Relaxed structures: Ti2HgCl4

In Ti2HgCl4 at 2 GPa, every Hg atom was replaced by Zn or Cd. Each began in the structure of Ti2HgCl4, and the atoms and the lattice relaxed at 2 GPa within its symmetry.

Ti2HgCl4 (C2/m), at 2 GPa, relaxed in r2SCAN+rVV10 (our DFT code):
{"group": "C2/m", "cell": {"a": 17.011, "b": 3.176, "c": 5.759, "beta": 92.36}, "sites": [["Cl", "4i", 0.1446, 0, 0.5677], ["Cl", "4i", 0.172, 0.5, 0.0727], ["Hg", "2a", 0, 0, 0], ["Ti", "4i", 0.2472, 0.5, 0.6947]]}

Ti2HgCl4 (C2/m), at 2 GPa, relaxed in LDA (VASP):
{"group": "C2/m", "cell": {"a": 16.622, "b": 3.094, "c": 5.664, "beta": 91.63}, "sites": [["Cl", "4i", 0.1444, 0, 0.4151], ["Cl", "4i", 0.17, 0.5, 0.913], ["Hg", "2a", 0, 0, 0], ["Ti", "4i", 0.2468, 0.5, 0.301]]}

Ti2HgCl4 (C2/m), at 2 GPa, relaxed in SCAN+rVV10 (VASP):
{"group": "C2/m", "cell": {"a": 17.023, "b": 3.175, "c": 5.758, "beta": 92.11}, "sites": [["Cl", "4i", 0.1445, 0, 0.5688], ["Cl", "4i", 0.172, 0.5, 0.0732], ["Hg", "2a", 0, 0, 0], ["Ti", "4i", 0.2471, 0.5, 0.6946]]}

Ti2ZnCl4 (C2/m), at 2 GPa, relaxed in r2SCAN+rVV10 (our DFT code):
{"group": "C2/m", "cell": {"a": 16.481, "b": 3.151, "c": 5.778, "beta": 90.22}, "sites": [["Cl", "4i", 0.1411, 0, 0.5774], ["Cl", "4i", 0.169, 0.5, 0.0809], ["Ti", "4i", 0.2469, 0.5, 0.6949], ["Zn", "2a", 0, 0, 0]]}

Ti2ZnCl4 (C2/m), at 2 GPa, relaxed in rVV10 (our DFT code):
{"group": "C2/m", "cell": {"a": 16.445, "b": 3.199, "c": 5.842, "beta": 90.14}, "sites": [["Cl", "4i", 0.1395, 0, 0.5771], ["Cl", "4i", 0.168, 0.5, 0.0819], ["Ti", "4i", 0.2465, 0.5, 0.6957], ["Zn", "2a", 0, 0, 0]]}

Ti2ZnCl4 (C2/m), at 2 GPa, relaxed in LDA (VASP):
{"group": "C2/m", "cell": {"a": 15.842, "b": 3.08, "c": 5.682, "beta": 93.29}, "sites": [["Cl", "4i", 0.1388, 0, 0.4079], ["Cl", "4i", 0.1657, 0.5, 0.9062], ["Ti", "4i", 0.2462, 0.5, 0.3008], ["Zn", "2a", 0, 0, 0]]}

Ti2CdCl4 (C2/m), at 2 GPa, relaxed in r2SCAN+rVV10 (our DFT code):
{"group": "C2/m", "cell": {"a": 16.981, "b": 3.147, "c": 5.775, "beta": 90.68}, "sites": [["Cd", "2a", 0, 0, 0], ["Cl", "4i", 0.1439, 0, 0.4179], ["Cl", "4i", 0.1713, 0.5, 0.9163], ["Ti", "4i", 0.2468, 0.5, 0.3061]]}

Ti2CdCl4 (C2/m), at 2 GPa, relaxed in rVV10 (our DFT code):
{"group": "C2/m", "cell": {"a": 17.058, "b": 3.196, "c": 5.834, "beta": 90.07}, "sites": [["Cd", "2a", 0, 0, 0], ["Cl", "4i", 0.1432, 0, 0.5776], ["Cl", "4i", 0.1708, 0.5, 0.0814], ["Ti", "4i", 0.2466, 0.5, 0.6952]]}

Ti2CdCl4 (C2/m), at 2 GPa, relaxed in LDA (VASP):
{"group": "C2/m", "cell": {"a": 16.602, "b": 3.077, "c": 5.674, "beta": 93.47}, "sites": [["Cd", "2a", 0, 0, 0], ["Cl", "4i", 0.1439, 0, 0.4062], ["Cl", "4i", 0.1693, 0.5, 0.906], ["Ti", "4i", 0.2465, 0.5, 0.301]]}

Ti2CdCl4 (C2/m), at 2 GPa, relaxed in SCAN+rVV10 (VASP):
{"group": "C2/m", "cell": {"a": 17.098, "b": 3.139, "c": 5.775, "beta": 90.88}, "sites": [["Cd", "2a", 0, 0, 0], ["Cl", "4i", 0.1444, 0, 0.417], ["Cl", "4i", 0.1717, 0.5, 0.9154], ["Ti", "4i", 0.2467, 0.5, 0.3059]]}
